Tetragonal BaWFeP2 from first principles

The starting structure is a calculated one from the Alexandria database (agm005022664).

VASP relaxed the cell in PBEsol, with PBE PAW potentials (P, Fe, Ba_sv_GW, W_sv), a 520 eV cutoff, Gaussian smearing of 0.1 eV. That geometry also served for LDA (Quantum ESPRESSO). A copy was also relaxed with the machine-learned potential PET-OMat-S and r2SCAN (GPAW).

Computing times, on virtual CPUs of a shared Intel Xeon server
Method | k-points | One run
PBEsol (VASP) | 9×9×9 | not given
LDA (Quantum ESPRESSO) | 9×9×9 | 8.9 min on 2 CPUs
r2SCAN (GPAW) | 9×9×9 | not given
PET-OMat-S | n/a | under 1 s on 1 CPU
PBEsol+DMFT (w2dynamics) | 10×10×10 | not given
One run is the wall time to compute the 5-atom cell from scratch, at fixed geometry with those k-points, plus any analysis of its bands, orbitals and charges, which differs between methods. DMFT's k-points and times are for primitive cells, which can have fewer atoms, and one run covers its bands and all the iterations of its loop.

The formation energy's elemental references include orthorhombic P. The density of states is a broadened average over interpolated bands, and can be 20% or more from the value at the Fermi level itself. Bulk BaWFeP2 was computed with parallel spins. At its relaxed geometry under PBEsol, the lower of two antiparallel starts ends within 15 meV per magnetic atom, so the true order is left open.

The crystal is tetragonal (I-4m2). Its primitive cell in POSCAR format:
BaWFeP2
1.0
0 3.8351 0
-3.8351 0 0
1.9175 1.9175 6.5159
P Fe Ba W
2 1 1 1
Direct
0.6439 0.3561 0.7122
0.3561 0.6439 0.2878
0.25 0.25 0.5
0 0 0
0.75 0.75 0.5

Property | PBEsol | PET-OMat-S | r2SCAN | LDA
Formation energy (eV/atom) | −0.658 | −0.593 | −0.690 | n/a
Spin moment per atom (μB) | 0.43 | n/a | 0.48 | 0.39
Volume per atom (Å³) | 19.17 | 20.03 | 20.13 | n/a
Bulk modulus (GPa) | n/a | 79 | n/a | n/a
Density of states at E_F (states/eV per atom) | 0.64 | n/a | 0.35 | 0.79

It has no band gap in PBEsol, and the states at the Fermi level are mainly Fe d and W d. OFR2 in the program VASP has no result, as it failed a test of convergence. Dynamical mean-field theory (PBEsol+DMFT in w2dynamics; U = 6.6 eV and J = 0.82 eV on Fe d; a static U of 2 eV on P p) describes the paramagnet at 600 K. Such results depend on U and J, and some true Mott insulators stay metals. The paramagnet is a metal whose quasiparticles are damped, so its mass enhancement is rough. It has a mass enhancement of 2.1 and unscreened d moments of up to 1.4 μB.

At 0 K, PET-OMat-S finds no imaginary vibration in a supercell of 20 atoms.